Relaxed structures: BN

A uniaxial stress strained BN along [11-20]. Positive strain is tensile. The atoms and the rest of the lattice relaxed, so that the only stress is the imposed one.

BN (P63/mmc), -2.4% uniaxial strain along [11-20], relaxed in rev-vdW-DF2 (Quantum ESPRESSO):
{"group": "Cmcm", "cell": {"a": 2.451, "b": 4.375, "c": 6.574}, "sites": [["B", "4c", 0, 0.0079, 0.75], ["N", "4c", 0, 0.339, 0.75]]}

BN (P63/mmc), -2.4% uniaxial strain along [11-20], relaxed in LDA (GPAW):
{"group": "Cmcm", "cell": {"a": 2.428, "b": 4.334, "c": 6.405}, "sites": [["B", "4c", 0, 0.0078, 0.75], ["N", "4c", 0, 0.3388, 0.75]]}

BN (P63/mmc), -1.2% uniaxial strain along [11-20], relaxed in rev-vdW-DF2 (Quantum ESPRESSO):
{"group": "Cmcm", "cell": {"a": 2.482, "b": 4.362, "c": 6.579}, "sites": [["B", "4c", 0, 0.0027, 0.75], ["N", "4c", 0, 0.335, 0.75]]}

BN (P63/mmc), -1.2% uniaxial strain along [11-20], relaxed in LDA (GPAW):
{"group": "Cmcm", "cell": {"a": 2.458, "b": 4.321, "c": 6.41}, "sites": [["B", "4c", 0, 0.0034, 0.75], ["N", "4c", 0, 0.3356, 0.75]]}

BN (P63/mmc), +1.2% uniaxial strain along [11-20], relaxed in rev-vdW-DF2 (Quantum ESPRESSO):
{"group": "Cmcm", "cell": {"a": 2.542, "b": 4.339, "c": 6.589}, "sites": [["B", "4c", 0, 0.0016, 0.75], ["N", "4c", 0, 0.3327, 0.25]]}

BN (P63/mmc), +1.2% uniaxial strain along [11-20], relaxed in LDA (GPAW):
{"group": "Cmcm", "cell": {"a": 2.517, "b": 4.296, "c": 6.418}, "sites": [["B", "4c", 0, 0.0032, 0.75], ["N", "4c", 0, 0.3313, 0.25]]}

BN (P63/mmc), +2.4% uniaxial strain along [11-20], relaxed in rev-vdW-DF2 (Quantum ESPRESSO):
{"group": "Cmcm", "cell": {"a": 2.572, "b": 4.328, "c": 6.596}, "sites": [["B", "4c", 0, 0.0052, 0.75], ["N", "4c", 0, 0.3299, 0.25]]}

BN (P63/mmc), +2.4% uniaxial strain along [11-20], relaxed in LDA (GPAW):
{"group": "Cmcm", "cell": {"a": 2.547, "b": 4.284, "c": 6.422}, "sites": [["B", "4c", 0, 0.0081, 0.75], ["N", "4c", 0, 0.3274, 0.25]]}

BN (P63/mmc), +2.4% uniaxial strain along [11-20], relaxed in r2SCAN+rVV10 (VASP):
{"group": "Cmcm", "cell": {"a": 2.561, "b": 4.31, "c": 6.568}, "sites": [["B", "4c", 0, 0.0074, 0.75], ["N", "4c", 0, 0.3278, 0.25]]}

BN (P63/mmc), +2.4% uniaxial strain along [11-20], other dimensions held, relaxed in rev-vdW-DF2 (Quantum ESPRESSO):
{"group": "Cmcm", "cell": {"a": 2.572, "b": 4.35, "c": 6.585}, "sites": [["B", "4c", 0, 0.0061, 0.75], ["N", "4c", 0, 0.3286, 0.25]]}

BN (P63/mmc), +2.4% uniaxial strain along [11-20], other dimensions held, relaxed in LDA (GPAW):
{"group": "Cmcm", "cell": {"a": 2.547, "b": 4.308, "c": 6.415}, "sites": [["B", "4c", 0, 0.007, 0.75], ["N", "4c", 0, 0.3279, 0.25]]}
